Relaxed structures: MnFe5Ni2

The Mn and Ni atoms of MnFe5Ni2 were arranged in different patterns on the sites that they share. All patterns used one cell of 16 atoms with 6 of these sites, and the atoms and the lattice relaxed.

MnFe5Ni2 (I4/mmm), spin-polarized, relaxed in r2SCAN (VASP):
{"group": "I4/mmm", "cell": {"a": 5.675, "c": 5.859}, "sites": [["Fe", "2a", 0, 0, 0], ["Fe", "8f", 0.25, 0.25, 0.25], ["Mn", "2b", 0, 0, 0.5], ["Ni", "4c", 0, 0.5, 0]]}

MnFe5Ni2 (P4/mmm), spin-polarized, unstable to distortion according to a learned potential, relaxed in PBEsol (VASP):
{"group": "P4/mmm", "cell": {"a": 5.618, "c": 5.561}, "sites": [["Fe", "1a", 0, 0, 0], ["Fe", "1d", 0.5, 0.5, 0.5], ["Fe", "8r", 0.249, 0.249, 0.2477], ["Mn", "2f", 0, 0.5, 0], ["Ni", "1b", 0, 0, 0.5], ["Ni", "1c", 0.5, 0.5, 0], ["Ni", "2e", 0, 0.5, 0.5]]}

MnFe5Ni2 (P42/mmc), spin-polarized, relaxed in PBEsol (VASP):
{"group": "P4_2/mmc", "cell": {"a": 5.629, "c": 5.519}, "sites": [["Fe", "2c", 0, 0.5, 0], ["Fe", "8n", 0.2476, 0.2476, 0.25], ["Mn", "2a", 0, 0, 0], ["Ni", "2b", 0.5, 0.5, 0], ["Ni", "2d", 0, 0.5, 0.5]]}
